Crystal record: NiCu2AuSn2 (I4mm)

NiCu2AuSn2 was derived from AgCu2AuSn2 (I4mm; itself made from CuAuSn by substitution) by replacing Ag by Ni.

The geometry is from PBEsol (GPAW, 600 eV cutoff) under symmetry constraints. Values from the machine-learned potential PET-OMat-S and PBE (VASP) follow a separate relaxation.

Computing times, on virtual CPUs of a shared server
Method | k-points | One run
PBEsol (GPAW) | 9×9×9 | 2.1 min on 8 CPUs
PBE (VASP) | 9×9×9 | not given
LAK (VASP) | 9×9×9 | not given
PET-OMat-S | n/a | under 1 s on 1 CPU
One run is the wall time to compute the 6-atom cell from scratch, at fixed geometry with those k-points, plus any analysis of its bands, orbitals and charges, which differs between methods.

The density of states is a broadened average over interpolated bands, and can be 20% or more from the value at the Fermi level itself. The properties listed below are for a state with no moment on Ni.

{"space_group": "I4mm (No. 107)", "abc_angstrom": [3.812, 3.812, 13.333], "angles": [90, 90, 90], "sites": [["Cu", "4b", 0, 0.5, 0.0091], ["Ni", "2a", 0, 0, 0.1287], ["Sn", "2a", 0, 0, 0.3189], ["Sn", "2a", 0, 0, 0.6595], ["Au", "2a", 0, 0, 0.8746]]}

Property | PBEsol | PET-OMat-S | PBE
Formation energy (eV/atom) | −0.121 | −0.085 | −0.084
Volume per atom (Å³) | 16.15 | 16.89 | 17.02
Bulk modulus (GPa) | n/a | 101 | n/a
Density of states at E_F (states/eV per atom) | 0.34 | n/a | 0.36

It has no band gap in PBEsol.

At 0 K, PET-OMat-S finds no imaginary vibration in a supercell of 24 atoms.